PbSi5 (P3m1)

PbSi5 was built from SnSi5 (P3m1; itself made from Si by substitution) by replacing Sn by Pb.

How was it computed?
GPAW relaxed the cell in PBEsol, with GPAW's PBE PAW data sets, plane waves to 550 eV, Gaussian smearing of 0.1 eV. A copy was also relaxed with the machine-learned potential MACE-MPA-0.

Computing times, on virtual CPUs of a shared server
Method | k-points | One run
PBEsol (GPAW) | 11×11×4 | 2.2 min on 2 CPUs
rSCAN (VASP) | 11×11×4 | not given
MACE-MPA-0 | n/a | under 1 s on 1 CPU
One run is the wall time to compute the 6-atom cell from scratch, at fixed geometry with those k-points, plus any analysis of its bands, orbitals and charges, which differs between methods.

The density of states is a broadened average over interpolated bands, and can be 20% or more from the value at the Fermi level itself.

Where are the atoms?
The crystal is trigonal (P3m1). Its primitive cell in POSCAR format:
PbSi5
1.0
3.989 0 0
-1.9945 3.4546 0
0 0 9.8911
Si Pb
5 1
Direct
0 0 0.7493
0.3333 0.6667 0.8216
0.6667 0.3333 0.4394
0 0 0.5106
0.3333 0.6667 0.0577
0.6667 0.3333 0.1715

What is known of its stability?
At 0 K, MACE-MPA-0 finds no imaginary vibration in a supercell of 24 atoms. In PBEsol it is unstable against its elements.

What does the calculation predict?
Method | Formation energy (eV/atom) | Volume per atom (Å³) | Bulk modulus (GPa) | Density of states at E_F (states/eV per atom)
PBEsol | 0.226 | 22.72 | n/a | 0.16
MACE-MPA-0 | 0.225 | 23.46 | 70 | n/a

It has no band gap in PBEsol, and the states at the Fermi level are mainly Si p and Si s.